Crystal record: Eu3Zn6Al3SiGe2 (C2)

This crystal was built from SrZn2AlSi (Imm2) by replacing 66.7% of the Si by Ge in an ordered pattern, then replacing Sr by Eu.

How was it computed?
The geometry is from PBEsol (VASP, 520 eV cutoff) under symmetry constraints. Values from the machine-learned potential PET-OMat-S follow a separate relaxation.

Computing times, on virtual CPUs of a shared Intel Xeon server
Method | k-points | One run
PBEsol (VASP) | 6×6×4 | 43 min on 16 CPUs
PET-OMat-S | n/a | under 1 s on 1 CPU
One run is the wall time to compute the 15-atom cell from scratch, at fixed geometry with those k-points, plus any analysis of its bands, orbitals and charges, which differs between methods.

PBEsol: Without U the 4f levels lie too near the Fermi level. The density of states is a broadened average over interpolated bands, and can be 20% or more from the value at the Fermi level itself. The spins were started parallel, and another order may lie lower.

What does the calculation predict?
Property | PBEsol | PET-OMat-S
Formation energy (eV/atom) | −0.448 | −0.411
Spin moment per atom (μB) | 1.38 | n/a
Volume per atom (Å³) | 18.38 | 19.54
Bulk modulus (GPa) | n/a | 62
Density of states within 0.4 eV of E_F (states/eV per atom) | 1.37 | n/a

It has no band gap in PBEsol, and the states at the Fermi level are mainly Eu f. r2SCAN-L in the program VASP has no result, as it failed a test of convergence.

What is known of its stability?
At 0 K, PET-OMat-S finds no imaginary vibration in a supercell of 60 atoms.

Where are the atoms?
The crystal is monoclinic (C2). Its primitive cell in extended XYZ format, in Å:
15
Lattice="-4.0831 -4.1306 0 2.0416 2.0653 5.4391 -8.1767 4.1408 0" pbc="T T T"
Al -4.062 -2.077 2.715
Al -4.088 2.07 2.731
Al -8.198 2.087 2.715
Si -2.042 -2.065 1.137
Ge -6.126 -2.066 1.139
Ge -6.134 2.076 1.139
Zn -4.078 -0.004 4.144
Zn -4.098 4.144 4.144
Zn 0 0 4.185
Zn -2.032 -0.035 2.698
Zn -6.13 0.005 2.724
Zn -6.145 4.176 2.698
Eu 0 0 0.04
Eu -4.083 -0.002 0.035
Eu -8.177 0.012 0.035